Orthorhombic Nd2Co3Ge5 from first principles

The starting structure is Materials Project mp-1186251.

Method
VASP relaxed the atoms and the lattice in PBE, with PBE PAW potentials (Co, Ge_d, Nd_3), a 520 eV cutoff, Gaussian smearing of 0.1 eV and 5×5×5 k-points along the computed cell's own vectors. The spins are collinear and spin–orbit coupling is left out, so no moment has an orbital part. An atom's moment is the part within a sphere round it, so the atoms' moments needn't add up to the cell's. In a test, such moments on V to Ni lay typically 0.2 to 0.4 μB from measured ordered moments. In a test, a search of spin orders like the one below ended with antiparallel spins for three in four known antiferromagnets, and with parallel ones for seven in eight ferromagnets.

Computing times, on virtual CPUs of a shared Intel Xeon server
Method | k-points | Work | Runs | Total CPU time
PBE (VASP) | 5×5×5 | 1 cell of 20 atoms, relaxed | 3 | 5.3 h
A total includes any relaxation, mostly from another method's geometry, and further runs for band edges, spin states, other properties or references, whose cells and meshes can differ.

The 4f electrons of Nd are frozen in the core, as in Nd³⁺, so no computed moment includes theirs. By Hund's rules the free ion has 3.27 μB, from spin and orbit together, and a crystal's field can lower that. The PBE formation energy is against the pure elements, each relaxed by the same method, and has no fitted corrections. In a test on known compounds, such values lay typically 0.05 eV per atom from measured enthalpies, and over 0.18 in one case of ten. It doesn't show whether the crystal is stable against other compounds.

Results
Property | Method and value
Net spin moment of the 20-atom cell, without the 4f electrons of Nd | PBE gives 1.38 μB
Formation energy | PBE gives −0.580 eV/atom
Volume | PBE gives 17.15 Å³ per atom

In PBE the state given has parallel spins, and no gap or one of under 0.1 eV. Its spins started with sizes of 2.5 μB on Co. The crystal was first relaxed from a start with parallel spins, and one other pattern of signs was then tried at that geometry. The first state is the one given. The other had no atom with a moment of 0.1 μB or more, with a net moment of 0.00 μB for this cell, and lay 14 meV per atom of Co above it. An order that wasn't tried may lie lower. The relaxation kept the symmetry of the atoms and their starting spins. Any distortions of under 0.02 Å were then averaged out. The crystal started in the space group C2/c and ended in Ibam.

Structure
The crystal is orthorhombic, Ibam (No. 72), with a = 9.810 Å, b = 11.845 Å, c = 5.903 Å. These and the sites are of the conventional cell, and the computed one has 20 atoms.

Element | Site | Position | Spin moment in PBE, without the 4f electrons of Nd (μB)
Co | 8j | 0.3930, 0.1371, 0 | 0.04
Co | 4a | 0, 0, 1/4 | 0.64
Ge | 8g | 0, 0.2317, 1/4 | 0.00
Ge | 8j | 0.1591, 0.0968, 0 | 0.00
Ge | 4b | 0, 1/2, 1/4 | 0.00
Nd | 8j | 0.2363, 0.3654, 0 | 0.00